Relaxed structures: La2FeNiGe4

One point defect at a time was put into La2FeNiGe4: Ni-on-Fe antisite; Ni vacancy. The perfect cell has 32 atoms. Its lattice was held, and the atoms relaxed.

La2FeNiGe4 (Amm2), spin-polarized, relaxed in r2SCAN:
{"group": "Amm2", "cell": {"a": 4.261, "b": 4.419, "c": 16.897}, "sites": [["Fe", "2a", 0, 0, 0.7926], ["Ge", "2a", 0, 0, 0.3593], ["Ge", "2a", 0, 0, 0.6508], ["Ge", "2b", 0.5, 0, 0.5642], ["Ge", "2b", 0.5, 0, 0.8624], ["La", "2a", 0, 0, 0.002], ["La", "2b", 0.5, 0, 0.2158], ["Ni", "2b", 0.5, 0, 0.4254]]}

La2FeNiGe4 (Amm2), spin-polarized, relaxed in PBEsol:
{"group": "Amm2", "cell": {"a": 4.234, "b": 4.29, "c": 16.65}, "sites": [["Fe", "2a", 0, 0, 0.7927], ["Ge", "2a", 0, 0, 0.3582], ["Ge", "2a", 0, 0, 0.6549], ["Ge", "2b", 0.5, 0, 0.5652], ["Ge", "2b", 0.5, 0, 0.8579], ["La", "2a", 0, 0, 0], ["La", "2b", 0.5, 0, 0.2174], ["Ni", "2b", 0.5, 0, 0.4264]]}

La2FeNiGe4 (Amm2), spin-polarized, relaxed in r2SCAN+rVV10:
{"group": "Amm2", "cell": {"a": 4.244, "b": 4.394, "c": 16.84}, "sites": [["Fe", "2a", 0, 0, 0.7924], ["Ge", "2a", 0, 0, 0.3592], ["Ge", "2a", 0, 0, 0.6508], ["Ge", "2b", 0.5, 0, 0.5644], ["Ge", "2b", 0.5, 0, 0.8622], ["La", "2a", 0, 0, 0.002], ["La", "2b", 0.5, 0, 0.216], ["Ni", "2b", 0.5, 0, 0.4256]]}

A neutral Ni-on-Fe antisite in La2FeNiGe4 (Amm2), 32-atom cell, spin-polarized, relaxed in r2SCAN:
32
Lattice="0 8.8376 0 -8.521 -4.4188 0 4.2605 2.2094 8.4483" pbc="T T T"
Ni -6.38 -2.188 1.264
Ni -6.379 2.188 1.265
Ni -2.141 2.188 1.264
Ni -2.142 6.649 1.265
Ge -6.404 4.42 2.314
Ge -2.117 4.417 2.314
Ge -4.261 -2.129 2.387
Ge -6.356 0 2.373
Ge -2.165 0 2.373
Ge -4.26 2.129 2.387
Ge 0 2.209 2.364
Ge 0 6.628 2.364
Ni -4.261 0 3.532
Fe -0.017 -0.002 3.496
Fe -4.261 4.419 3.48
Fe 0.017 4.421 3.496
La -2.142 2.204 4.791
La 2.142 2.215 4.791
La -2.14 6.634 4.794
La 2.14 6.622 4.794
Ge -4.261 0 5.882
Ge -0.011 -0.001 5.89
Ge -4.261 4.419 5.892
Ge 0.011 4.42 5.89
Ge -2.143 -0.004 7.362
Ge -2.129 4.423 7.36
Ge 2.143 4.422 7.362
Ge 2.129 8.833 7.36
La -4.267 -2.21 8.416
La -4.254 2.21 8.416
La 0 2.209 8.424
La 0 6.628 8.422

A neutral Ni-on-Fe antisite in La2FeNiGe4 (Amm2), 32-atom cell, spin-polarized, relaxed in PBEsol (doubtful):
32
Lattice="0 8.579 0 -8.4674 -4.2895 0 4.2337 2.1448 8.3248" pbc="T T T"
La -4.234 0 0.022
Ni -6.343 -2.126 1.226
Ni -6.345 2.127 1.227
Ni -2.125 2.126 1.226
Ni -2.122 6.452 1.227
Ge -6.358 0 2.365
Ge -2.11 0 2.365
Ge 0 2.145 2.352
Ge -4.234 2.157 2.356
Ge -6.348 4.29 2.353
Ge -2.12 4.289 2.353
Ge -4.233 6.422 2.356
Ge 0 6.434 2.359
Ni -4.234 0 3.461
Fe -4.234 4.29 3.457
Fe -0.004 4.291 3.454
Fe 0.004 8.578 3.454
La -2.119 2.15 4.698
La 2.119 2.14 4.698
La -2.12 6.43 4.702
La 2.12 6.439 4.702
Ge -4.234 0 5.782
Ge -0.006 -0.001 5.754
Ge -4.234 4.29 5.75
Ge 0.006 4.29 5.754
Ge -2.12 -0.001 7.237
Ge -2.122 4.29 7.237
Ge 2.12 4.29 7.237
Ge 2.122 8.578 7.237
La -4.229 -2.141 8.319
La 0 6.434 8.319
La 4.229 6.431 8.319

A neutral Ni-on-Fe antisite in La2FeNiGe4 (Amm2), 32-atom cell, spin-polarized, relaxed in r2SCAN+rVV10:
32
Lattice="0 8.7879 0 -8.4887 -4.3939 0 4.2443 2.197 8.4199" pbc="T T T"
Ni -6.356 -2.176 1.257
Ni -6.355 2.177 1.257
Ni -2.133 2.176 1.257
Ni -2.133 6.611 1.257
Ge -6.378 4.396 2.308
Ge -2.11 4.392 2.308
Ge -4.245 -2.123 2.379
Ge -6.335 0 2.367
Ge -2.154 0 2.367
Ge -4.244 2.123 2.379
Ge 0 2.197 2.357
Ge 0 6.591 2.357
Ni -4.244 0 3.521
Fe -0.014 -0.002 3.487
Fe -4.244 4.394 3.474
Fe 0.014 4.396 3.487
La -2.133 2.192 4.775
La 2.133 2.202 4.775
La -2.131 6.597 4.779
La 2.131 6.585 4.779
Ge -4.244 0 5.863
Ge -0.01 -0.002 5.87
Ge -4.244 4.394 5.872
Ge 0.01 4.396 5.87
Ge -2.134 -0.004 7.334
Ge -2.121 4.398 7.333
Ge 2.134 4.398 7.334
Ge 2.121 8.784 7.333
La -4.25 -2.198 8.387
La -4.238 2.198 8.387
La 0 2.197 8.397
La 0 6.591 8.393

A neutral Ni vacancy in La2FeNiGe4 (Amm2), 32-atom cell, spin-polarized, relaxed in r2SCAN:
31
Lattice="0 8.8376 0 -8.521 -4.4188 0 4.2605 2.2094 8.4483" pbc="T T T"
Ni -6.391 2.209 1.223
Ni -2.135 2.208 1.285
Ni -2.126 6.63 1.285
Ge -6.402 0.055 2.288
Ge -6.38 4.364 2.288
Ge -2.13 0 2.389
Ge -4.275 2.211 2.394
Ge 0.008 2.217 2.354
Ge -2.13 4.419 2.377
Ge -4.269 6.621 2.354
Ge 0.015 6.626 2.394
Fe -4.339 -0.065 3.47
Fe 0.078 0.065 3.47
Fe 0.06 4.36 3.481
Fe -4.321 4.477 3.481
La -2.144 2.203 4.786
La -2.116 6.634 4.786
La 2.13 6.628 4.847
La 2.13 2.209 4.867
Ge -4.242 -0.014 5.885
Ge -0.019 0.014 5.885
Ge -4.262 4.437 5.884
Ge 0.001 4.4 5.884
Ge -2.13 4.419 7.336
Ge -2.13 0 7.401
Ge 2.12 4.416 7.375
Ge 2.141 8.84 7.375
La -4.268 -2.202 8.429
La -4.267 2.205 8.419
La 0.008 2.202 8.429
La 0.006 6.633 8.419

A neutral Ni vacancy in La2FeNiGe4 (Amm2), 32-atom cell, spin-polarized, relaxed in PBEsol (doubtful):
31
Lattice="0 8.579 0 -8.4674 -4.2895 0 4.2337 2.1448 8.3248" pbc="T T T"
La -4.228 0.005 0
La -0.006 8.574 0
Ni -6.351 2.145 1.167
Ni -2.162 2.138 1.232
Ni -2.072 6.441 1.232
Ge -0.056 2.14 2.341
Ge -4.178 6.439 2.341
Ge -2.117 0 2.392
Ge -6.352 0.096 2.37
Ge -4.273 2.15 2.384
Ge -6.349 4.194 2.37
Ge -2.117 4.29 2.378
Ge 0.039 6.429 2.384
Fe -4.28 -0.059 3.434
Fe 0.046 0.059 3.434
Fe 0.035 4.222 3.413
Fe -4.269 4.357 3.413
La -2.155 2.137 4.718
La 2.117 2.145 4.691
La -2.079 6.442 4.718
La 2.117 6.434 4.769
Ge -4.228 4.31 5.719
Ge -0.006 4.269 5.719
Ge -4.207 -0.022 5.757
Ge -0.027 0.022 5.757
Ge -2.117 4.29 7.192
Ge 2.106 4.282 7.239
Ge 2.127 8.587 7.239
Ge -2.117 0 7.37
La 0.009 6.431 8.315
La 4.225 6.438 8.315

A neutral Ni vacancy in La2FeNiGe4 (Amm2), 32-atom cell, spin-polarized, relaxed in r2SCAN+rVV10:
31
Lattice="0 8.7879 0 -8.4887 -4.3939 0 4.2443 2.197 8.4199" pbc="T T T"
Ni -6.367 2.197 1.217
Ni -2.122 2.194 1.277
Ni -2.123 6.593 1.277
Ge -4.26 -2.204 2.346
Ge -6.375 0.041 2.278
Ge 0.016 2.204 2.346
Ge -6.358 4.353 2.278
Ge -2.122 0 2.386
Ge -4.257 2.196 2.386
Ge -2.122 4.394 2.373
Ge 0.013 6.592 2.386
Fe -4.323 -0.06 3.462
Fe 0.079 0.06 3.462
Fe 0.061 4.342 3.471
Fe -4.306 4.446 3.471
La -2.137 2.192 4.768
La -2.107 6.596 4.768
La 2.122 6.591 4.826
La 2.122 2.197 4.852
Ge -4.223 -0.014 5.866
Ge -0.021 0.014 5.866
Ge -4.245 4.411 5.864
Ge 0.001 4.377 5.864
Ge -2.122 4.394 7.31
Ge 2.114 4.392 7.347
Ge 2.13 8.79 7.347
Ge -2.122 0 7.385
La -4.252 -2.191 8.4
La -4.252 2.194 8.39
La 0.008 2.191 8.4
La 0.008 6.594 8.39
